Relaxed structures: Mg2ScSn

Biaxial strain was applied to Mg2ScSn in the (001) plane. Positive strain is tensile. The atoms and the rest of the lattice relaxed, so that the only stress is the imposed one.

Mg2ScSn (P4/mmm), relaxed in vdW-DF-cx (VASP):
{"group": "P4/mmm", "cell": {"a": 4.333, "c": 4.557}, "sites": [["Mg", "2e", 0, 0.5, 0.5], ["Sc", "1a", 0, 0, 0], ["Sn", "1c", 0.5, 0.5, 0]]}

Mg2ScSn (P4/mmm), relaxed in SG4 (VASP):
{"group": "P4/mmm", "cell": {"a": 4.326, "c": 4.551}, "sites": [["Mg", "2e", 0, 0.5, 0.5], ["Sc", "1a", 0, 0, 0], ["Sn", "1c", 0.5, 0.5, 0]]}

Mg2ScSn (P4/mmm), relaxed in r2SCAN+SOC (our DFT code):
{"group": "P4/mmm", "cell": {"a": 4.355, "c": 4.568}, "sites": [["Mg", "2e", 0, 0.5, 0.5], ["Sc", "1a", 0, 0, 0], ["Sn", "1c", 0.5, 0.5, 0]]}

Mg2ScSn (P4/mmm), relaxed in WC (SIESTA):
{"group": "P4/mmm", "cell": {"a": 4.34, "c": 4.579}, "sites": [["Mg", "2e", 0, 0.5, 0.5], ["Sc", "1a", 0, 0, 0], ["Sn", "1c", 0.5, 0.5, 0]]}

Mg2ScSn (P4/mmm), -1.2% biaxial strain in the (001) plane, relaxed in r2SCAN (our DFT code):
{"group": "P4/mmm", "cell": {"a": 4.304, "c": 4.596}, "sites": [["Mg", "2e", 0, 0.5, 0.5], ["Sc", "1a", 0, 0, 0], ["Sn", "1c", 0.5, 0.5, 0]]}

Mg2ScSn (P4/mmm), -1.2% biaxial strain in the (001) plane, relaxed in PBEsol (our DFT code):
{"group": "P4/mmm", "cell": {"a": 4.269, "c": 4.578}, "sites": [["Mg", "2e", 0, 0.5, 0.5], ["Sc", "1a", 0, 0, 0], ["Sn", "1c", 0.5, 0.5, 0]]}

Mg2ScSn (P4/mmm), -1.2% biaxial strain in the (001) plane, relaxed in vdW-DF-cx (VASP):
{"group": "P4/mmm", "cell": {"a": 4.281, "c": 4.585}, "sites": [["Mg", "2e", 0, 0.5, 0.5], ["Sc", "1a", 0, 0, 0], ["Sn", "1c", 0.5, 0.5, 0]]}

Mg2ScSn (P4/mmm), -1.2% biaxial strain in the (001) plane, relaxed in SG4 (VASP):
{"group": "P4/mmm", "cell": {"a": 4.274, "c": 4.579}, "sites": [["Mg", "2e", 0, 0.5, 0.5], ["Sc", "1a", 0, 0, 0], ["Sn", "1c", 0.5, 0.5, 0]]}

Mg2ScSn (P4/mmm), -1.2% biaxial strain in the (001) plane, relaxed in r2SCAN+SOC (our DFT code):
{"group": "P4/mmm", "cell": {"a": 4.303, "c": 4.596}, "sites": [["Mg", "2e", 0, 0.5, 0.5], ["Sc", "1a", 0, 0, 0], ["Sn", "1c", 0.5, 0.5, 0]]}

Mg2ScSn (P4/mmm), -1.2% biaxial strain in the (001) plane, relaxed in HSE06 (our DFT code):
{"group": "P4/mmm", "cell": {"a": 4.295, "c": 4.619}, "sites": [["Mg", "2e", 0, 0.5, 0.5], ["Sc", "1a", 0, 0, 0], ["Sn", "1c", 0.5, 0.5, 0]]}

Mg2ScSn (P4/mmm), -1.2% biaxial strain in the (001) plane, relaxed in WC (SIESTA):
{"group": "P4/mmm", "cell": {"a": 4.288, "c": 4.609}, "sites": [["Mg", "2e", 0, 0.5, 0.5], ["Sc", "1a", 0, 0, 0], ["Sn", "1c", 0.5, 0.5, 0]]}

Mg2ScSn (P4/mmm), +1.2% biaxial strain in the (001) plane, relaxed in r2SCAN (our DFT code):
{"group": "P4/mmm", "cell": {"a": 4.408, "c": 4.54}, "sites": [["Mg", "2e", 0, 0.5, 0.5], ["Sc", "1a", 0, 0, 0], ["Sn", "1c", 0.5, 0.5, 0]]}

Mg2ScSn (P4/mmm), +1.2% biaxial strain in the (001) plane, relaxed in PBEsol (our DFT code):
{"group": "P4/mmm", "cell": {"a": 4.373, "c": 4.521}, "sites": [["Mg", "2e", 0, 0.5, 0.5], ["Sc", "1a", 0, 0, 0], ["Sn", "1c", 0.5, 0.5, 0]]}

Mg2ScSn (P4/mmm), +1.2% biaxial strain in the (001) plane, relaxed in vdW-DF-cx (VASP):
{"group": "P4/mmm", "cell": {"a": 4.385, "c": 4.529}, "sites": [["Mg", "2e", 0, 0.5, 0.5], ["Sc", "1a", 0, 0, 0], ["Sn", "1c", 0.5, 0.5, 0]]}

Mg2ScSn (P4/mmm), +1.2% biaxial strain in the (001) plane, relaxed in SG4 (VASP):
{"group": "P4/mmm", "cell": {"a": 4.378, "c": 4.522}, "sites": [["Mg", "2e", 0, 0.5, 0.5], ["Sc", "1a", 0, 0, 0], ["Sn", "1c", 0.5, 0.5, 0]]}

Mg2ScSn (P4/mmm), +1.2% biaxial strain in the (001) plane, relaxed in r2SCAN+SOC (our DFT code):
{"group": "P4/mmm", "cell": {"a": 4.407, "c": 4.54}, "sites": [["Mg", "2e", 0, 0.5, 0.5], ["Sc", "1a", 0, 0, 0], ["Sn", "1c", 0.5, 0.5, 0]]}

Mg2ScSn (P4/mmm), +1.2% biaxial strain in the (001) plane, relaxed in HSE06 (our DFT code):
{"group": "P4/mmm", "cell": {"a": 4.399, "c": 4.564}, "sites": [["Mg", "2e", 0, 0.5, 0.5], ["Sc", "1a", 0, 0, 0], ["Sn", "1c", 0.5, 0.5, 0]]}

Mg2ScSn (P4/mmm), +1.2% biaxial strain in the (001) plane, relaxed in WC (SIESTA):
{"group": "P4/mmm", "cell": {"a": 4.392, "c": 4.549}, "sites": [["Mg", "2e", 0, 0.5, 0.5], ["Sc", "1a", 0, 0, 0], ["Sn", "1c", 0.5, 0.5, 0]]}

Mg2ScSn (P4/mmm), +2.4% biaxial strain in the (001) plane, relaxed in r2SCAN (our DFT code):
{"group": "P4/mmm", "cell": {"a": 4.461, "c": 4.512}, "sites": [["Mg", "2e", 0, 0.5, 0.5], ["Sc", "1a", 0, 0, 0], ["Sn", "1c", 0.5, 0.5, 0]]}

Mg2ScSn (P4/mmm), +2.4% biaxial strain in the (001) plane, relaxed in PBEsol (our DFT code):
{"group": "P4/mmm", "cell": {"a": 4.425, "c": 4.491}, "sites": [["Mg", "2e", 0, 0.5, 0.5], ["Sc", "1a", 0, 0, 0], ["Sn", "1c", 0.5, 0.5, 0]]}

Mg2ScSn (P4/mmm), +2.4% biaxial strain in the (001) plane, relaxed in vdW-DF-cx (VASP):
{"group": "P4/mmm", "cell": {"a": 4.437, "c": 4.5}, "sites": [["Mg", "2e", 0, 0.5, 0.5], ["Sc", "1a", 0, 0, 0], ["Sn", "1c", 0.5, 0.5, 0]]}

Mg2ScSn (P4/mmm), +2.4% biaxial strain in the (001) plane, relaxed in SG4 (VASP):
{"group": "P4/mmm", "cell": {"a": 4.429, "c": 4.492}, "sites": [["Mg", "2e", 0, 0.5, 0.5], ["Sc", "1a", 0, 0, 0], ["Sn", "1c", 0.5, 0.5, 0]]}

Mg2ScSn (P4/mmm), +2.4% biaxial strain in the (001) plane, relaxed in r2SCAN+SOC (our DFT code):
{"group": "P4/mmm", "cell": {"a": 4.459, "c": 4.512}, "sites": [["Mg", "2e", 0, 0.5, 0.5], ["Sc", "1a", 0, 0, 0], ["Sn", "1c", 0.5, 0.5, 0]]}

Mg2ScSn (P4/mmm), +2.4% biaxial strain in the (001) plane, relaxed in HSE06 (our DFT code):
{"group": "P4/mmm", "cell": {"a": 4.451, "c": 4.532}, "sites": [["Mg", "2e", 0, 0.5, 0.5], ["Sc", "1a", 0, 0, 0], ["Sn", "1c", 0.5, 0.5, 0]]}

Mg2ScSn (P4/mmm), +2.4% biaxial strain in the (001) plane, relaxed in WC (SIESTA):
{"group": "P4/mmm", "cell": {"a": 4.444, "c": 4.519}, "sites": [["Mg", "2e", 0, 0.5, 0.5], ["Sc", "1a", 0, 0, 0], ["Sn", "1c", 0.5, 0.5, 0]]}

Mg2ScSn (P4/mmm), +2.4% biaxial strain in the (001) plane, other dimensions held, relaxed in r2SCAN (our DFT code):
{"group": "P4/mmm", "cell": {"a": 4.461, "c": 4.568}, "sites": [["Mg", "2e", 0, 0.5, 0.5], ["Sc", "1a", 0, 0, 0], ["Sn", "1c", 0.5, 0.5, 0]]}

Mg2ScSn (P4/mmm), +2.4% biaxial strain in the (001) plane, other dimensions held, relaxed in PBEsol (our DFT code):
{"group": "P4/mmm", "cell": {"a": 4.425, "c": 4.55}, "sites": [["Mg", "2e", 0, 0.5, 0.5], ["Sc", "1a", 0, 0, 0], ["Sn", "1c", 0.5, 0.5, 0]]}

Mg2ScSn (P4/mmm), +2.4% biaxial strain in the (001) plane, other dimensions held, relaxed in vdW-DF-cx (VASP):
{"group": "P4/mmm", "cell": {"a": 4.437, "c": 4.557}, "sites": [["Mg", "2e", 0, 0.5, 0.5], ["Sc", "1a", 0, 0, 0], ["Sn", "1c", 0.5, 0.5, 0]]}

Mg2ScSn (P4/mmm), +2.4% biaxial strain in the (001) plane, other dimensions held, relaxed in SG4 (VASP):
{"group": "P4/mmm", "cell": {"a": 4.429, "c": 4.551}, "sites": [["Mg", "2e", 0, 0.5, 0.5], ["Sc", "1a", 0, 0, 0], ["Sn", "1c", 0.5, 0.5, 0]]}

Mg2ScSn (P4/mmm), +2.4% biaxial strain in the (001) plane, other dimensions held, relaxed in r2SCAN+SOC (our DFT code):
{"group": "P4/mmm", "cell": {"a": 4.459, "c": 4.568}, "sites": [["Mg", "2e", 0, 0.5, 0.5], ["Sc", "1a", 0, 0, 0], ["Sn", "1c", 0.5, 0.5, 0]]}

Mg2ScSn (P4/mmm), +2.4% biaxial strain in the (001) plane, other dimensions held, relaxed in HSE06 (our DFT code):
{"group": "P4/mmm", "cell": {"a": 4.451, "c": 4.592}, "sites": [["Mg", "2e", 0, 0.5, 0.5], ["Sc", "1a", 0, 0, 0], ["Sn", "1c", 0.5, 0.5, 0]]}

Mg2ScSn (P4/mmm), +2.4% biaxial strain in the (001) plane, other dimensions held, relaxed in WC (SIESTA):
{"group": "P4/mmm", "cell": {"a": 4.444, "c": 4.579}, "sites": [["Mg", "2e", 0, 0.5, 0.5], ["Sc", "1a", 0, 0, 0], ["Sn", "1c", 0.5, 0.5, 0]]}
